Computed properties of La2Ru2GaSi (P4mm)

This crystal was built from La2Ru2GeSi (P4mm) by replacing Ge by Sn, then replacing Sn by Ga.

Our DFT code relaxed the cell in r2SCAN, with our DFT code's soft PAW datasets, plane waves to 500 eV, Gaussian smearing of 0.1 eV. A copy was also relaxed with the hybrid HSE06 (our DFT code), PBEsol (our DFT code) and the machine-learned potential PET-OMat-S.

Computing times, on virtual CPUs of a shared AMD EPYC server
Method | k-points | One run
r2SCAN (our DFT code) | 9×9×5 | 56 s on 1 CPU
r2SCAN (VASP) | 9×9×5 | not given
PBEsol (our DFT code) | 9×9×5 | 36 s on 1 CPU
revTPSS (VASP) | 9×9×5 | not given
OFR2 (VASP) | 9×9×5 | not given
HSE06 (our DFT code) | 7×7×4 | 80 s on 2 CPUs
HSE12s+SOC (our DFT code) | 7×7×4 | 2.7 min on 12 CPUs
PET-OMat-S | n/a | under 1 s on 1 CPU
PBEsol+DMFT (w2dynamics) | 8×8×6 | not given
One run is the wall time to compute the 6-atom cell from scratch, at fixed geometry with those k-points, plus any analysis of its bands, orbitals and charges, which differs between methods. DMFT's k-points and times are for primitive cells, which can have fewer atoms, and one run covers its bands and all the iterations of its loop.

HSE06 tends to make a metal's bands too wide and its moments too large, so a GGA is often nearer to measurement. The density of states is a broadened average over interpolated bands, and can be 20% or more from the value at the Fermi level itself.

data_La2Ru2GaSi
_symmetry_space_group_name_H-M 'P4mm'
_symmetry_Int_Tables_number 99
_cell_length_a 4.364
_cell_length_b 4.364
_cell_length_c 7.003
_cell_angle_alpha 90
_cell_angle_beta 90
_cell_angle_gamma 90
loop_
_atom_site_label
_atom_site_fract_x
_atom_site_fract_y
_atom_site_fract_z
Si1 0.5 0.5 0.8476
Ga1 0 0 0.5047
Ru1 0 0.5 0.6933
La1 0 0 0.9901
La2 0.5 0.5 0.3837

At 0 K, PET-OMat-S finds no imaginary vibration in a supercell of 24 atoms.

Property | r2SCAN | HSE06 | PBEsol | PET-OMat-S
Formation energy (eV/atom) | −0.712 | −0.788 | −0.642 | −0.641
Volume per atom (Å³) | 22.22 | 22.23 | 21.38 | 22.37
Bulk modulus (GPa) | n/a | n/a | n/a | 57
Density of states at E_F (states/eV per atom) | 0.79 | 0.69 | 0.81 | n/a

It has no band gap in r2SCAN, and the states at the Fermi level are mainly La d and Ru d. It has none in HSE06 or HSE12s+SOC either. Dynamical mean-field theory (PBEsol+DMFT in w2dynamics; U = 4.7 eV and J = 0.62 eV on Ru d; no 4f states) describes the paramagnet at 600 K. Such results depend on U and J. The paramagnet is a Fermi liquid. It has a mass enhancement of 1.0 and no large unscreened d moment.